Orthorhombic Mn7NiCr4O16 from first principles

The starting structure is that of Mn11ZnO16 (C222), with Zn replaced by Ni, and the Mn on one of its sites replaced by Cr.

Method
VASP relaxed the atoms and the lattice in PBE+U, with PBE PAW potentials (O, Cr_pv, Mn_pv, Ni_pv), a 520 eV cutoff, Gaussian smearing of 0.05 eV, U = 3.7 eV on Cr d, U = 3.9 eV on Mn d, U = 6.2 eV on Ni d and 4×4×3 k-points along the computed cell's own vectors. r2SCAN was run once at that geometry, with no U, from the same starting spins. Its potential for Cr has the 3p shell in the core. The spins are collinear and spin–orbit coupling is left out, so no moment has an orbital part. An atom's moment is the part within a sphere round it, so the atoms' moments needn't add up to the cell's. In a test, such moments on V to Ni lay typically 0.2 to 0.4 μB from measured ordered moments. In a test, a search of spin orders like the one below ended with antiparallel spins for three in four known antiferromagnets, and with parallel ones for seven in eight ferromagnets.

Computing times, on virtual CPUs of a shared server
Method | k-points | Work | Runs | Total CPU time
PBE+U (VASP) | 4×4×3 | 1 cell of 28 atoms, relaxed | 16 | 17 h
r2SCAN (VASP) | 4×4×3 | 1 cell of 28 atoms, fixed geometry | 1 | 2.1 h
A total includes any relaxation, mostly from another method's geometry, and further runs for band edges, spin states, other properties or references, whose cells and meshes can differ.

The PBE+U formation energy is against the pure elements, each relaxed by the same method but with no U on Cr, Mn or Ni. It includes the fitted corrections of Wang et al. (2021) that the Materials Project uses: −0.687 eV for each O, −1.999 eV for each Cr, −1.668 eV for each Mn and −2.541 eV for each Ni. In a test on known compounds, such values lay typically 0.05 eV per atom from measured enthalpies, and over 0.18 in one case of ten. It doesn't show whether the crystal is stable against other compounds.

Structure
The crystal is orthorhombic (C222). Its 28-atom cell in fractional coordinates:
a, b, c = 6.17, 6.17, 8.356 Å; α, β, γ = 90°, 90°, 92.76°
O 0.5105 0.2186 0.6389
O 0.7264 0.4829 0.8872
O 0.4895 0.7814 0.6389
O 0.7311 0.9756 0.869
O 0.2689 0.0244 0.869
O 0.5171 0.2736 0.1128
O 0.2736 0.5171 0.8872
O 0.0244 0.2689 0.131
O 0.4829 0.7264 0.1128
O 0.2186 0.5105 0.3611
O 0.9756 0.7311 0.131
O 0.2188 0.0065 0.3862
O 0.0065 0.2188 0.6138
O 0.7812 0.9935 0.3862
O 0.7814 0.4895 0.3611
O 0.9935 0.7812 0.6138
Cr 0.7528 0.9959 0.6283
Cr 0.2472 0.0041 0.6283
Cr 0.0041 0.2472 0.3717
Cr 0.9959 0.7528 0.3717
Mn 0.5039 0.2476 0.878
Mn 0.4961 0.7524 0.878
Mn 0.7524 0.4961 0.122
Mn 0 0.5 0.7483
Mn 0.5 0 0.2517
Mn 0.2476 0.5039 0.122
Mn 0.5 0.5 0.5
Ni 0 0 0

Spin moments in μB, in the same order of atoms:
PBE+U: −0.01 −0.03 −0.01 −0.06 −0.06 0.04 −0.03 0.00 0.04 0.00 0.00 0.02 −0.01 0.02 0.00 −0.01 2.95 2.95 −2.94 −2.94 −3.82 −3.82 3.88 4.55 4.56 3.88 −4.58 −1.78
r2SCAN: −0.02 −0.03 −0.02 −0.10 −0.10 0.06 −0.03 0.00 0.06 −0.02 0.00 0.02 0.01 0.02 −0.02 0.01 2.89 2.89 −2.87 −2.87 −3.68 −3.68 3.76 4.42 4.43 3.76 −4.46 −1.66

Results
Net spin moment of the 28-atom cell: PBE+U gives 3.00 μB, r2SCAN gives 3.00 μB
Formation energy: PBE+U gives −2.102 eV/atom
Volume: PBE+U gives 11.35 Å³ per atom

In PBE+U the state given has antiparallel spins that don't cancel, and a gap at the computed k-points. Its spins started with sizes of 4 μB on Cr, 5 μB on Mn and 3 μB on Ni. The crystal was first relaxed from a start with parallel spins, and two other patterns of signs were then tried at that geometry. The lower lay 15 meV per atom of Cr, Mn or Ni below the first state, so it was relaxed in its turn and is the one given. The first had parallel spins, with a net moment of 45.00 μB for this cell. An order that wasn't tried may lie lower. The relaxation kept the symmetry of the atoms and their starting spins. Any distortions of under 0.02 Å were then averaged out.